Relaxed structures: Co4Pt5Zn

In Co4Pt5Zn, every Zn atom was replaced by Cd or In. Each began in the structure of Co4Pt5Zn, and the atoms and the lattice relaxed within its symmetry.

Co4Pt5Zn (P4/mmm), spin-polarized, relaxed in LDA (our DFT code) (doubtful):
{"group": "P4/mmm", "cell": {"a": 2.664, "c": 18.049}, "sites": [["Co", "2g", 0, 0, 0.0991], ["Co", "2g", 0, 0, 0.2981], ["Pt", "1c", 0.5, 0.5, 0], ["Pt", "2h", 0.5, 0.5, 0.1986], ["Pt", "2h", 0.5, 0.5, 0.3961], ["Zn", "1b", 0, 0, 0.5]]}

Co4Pt5Cd (P4/mmm), spin-polarized, relaxed in LDA (our DFT code) (doubtful):
{"group": "P4/mmm", "cell": {"a": 2.686, "c": 18.424}, "sites": [["Cd", "1b", 0, 0, 0.5], ["Co", "2g", 0, 0, 0.0963], ["Co", "2g", 0, 0, 0.2897], ["Pt", "1c", 0.5, 0.5, 0], ["Pt", "2h", 0.5, 0.5, 0.1927], ["Pt", "2h", 0.5, 0.5, 0.3833]]}

Co4Pt5Cd (P4/mmm), spin-polarized, relaxed in r2SCAN (our DFT code) (doubtful):
{"group": "P4/mmm", "cell": {"a": 2.73, "c": 18.883}, "sites": [["Cd", "1b", 0, 0, 0.5], ["Co", "2g", 0, 0, 0.0969], ["Co", "2g", 0, 0, 0.2911], ["Pt", "1c", 0.5, 0.5, 0], ["Pt", "2h", 0.5, 0.5, 0.1936], ["Pt", "2h", 0.5, 0.5, 0.3848]]}

Co4Pt5In (P4/mmm), spin-polarized, unstable to distortion according to a learned potential, relaxed in LDA (our DFT code) (doubtful):
{"group": "P4/mmm", "cell": {"a": 2.71, "c": 18.253}, "sites": [["Co", "2g", 0, 0, 0.096], ["Co", "2g", 0, 0, 0.2886], ["In", "1b", 0, 0, 0.5], ["Pt", "1c", 0.5, 0.5, 0], ["Pt", "2h", 0.5, 0.5, 0.1925], ["Pt", "2h", 0.5, 0.5, 0.3846]]}

Co4Pt5Cd (P4/mmm), held on the lattice of Co4Pt5Zn, spin-polarized, relaxed in PBEsol (VASP) (doubtful):
{"group": "P4/mmm", "cell": {"a": 2.683, "c": 18.236}, "sites": [["Cd", "1b", 0, 0, 0.5], ["Co", "2g", 0, 0, 0.0963], ["Co", "2g", 0, 0, 0.2898], ["Pt", "1c", 0.5, 0.5, 0], ["Pt", "2h", 0.5, 0.5, 0.1927], ["Pt", "2h", 0.5, 0.5, 0.3836]]}

Co4Pt5Cd (P4/mmm), held on the lattice of Co4Pt5Zn, spin-polarized, relaxed in LDA (our DFT code) (doubtful):
{"group": "P4/mmm", "cell": {"a": 2.663, "c": 18.049}, "sites": [["Cd", "1b", 0, 0, 0.5], ["Co", "2g", 0, 0, 0.0963], ["Co", "2g", 0, 0, 0.2899], ["Pt", "1c", 0.5, 0.5, 0], ["Pt", "2h", 0.5, 0.5, 0.1929], ["Pt", "2h", 0.5, 0.5, 0.384]]}

Co4Pt5Cd (P4/mmm), held on the lattice of Co4Pt5Zn, spin-polarized, relaxed in r2SCAN (our DFT code) (doubtful):
{"group": "P4/mmm", "cell": {"a": 2.706, "c": 18.49}, "sites": [["Cd", "1b", 0, 0, 0.5], ["Co", "2g", 0, 0, 0.097], ["Co", "2g", 0, 0, 0.2912], ["Pt", "1c", 0.5, 0.5, 0], ["Pt", "2h", 0.5, 0.5, 0.1937], ["Pt", "2h", 0.5, 0.5, 0.3853]]}
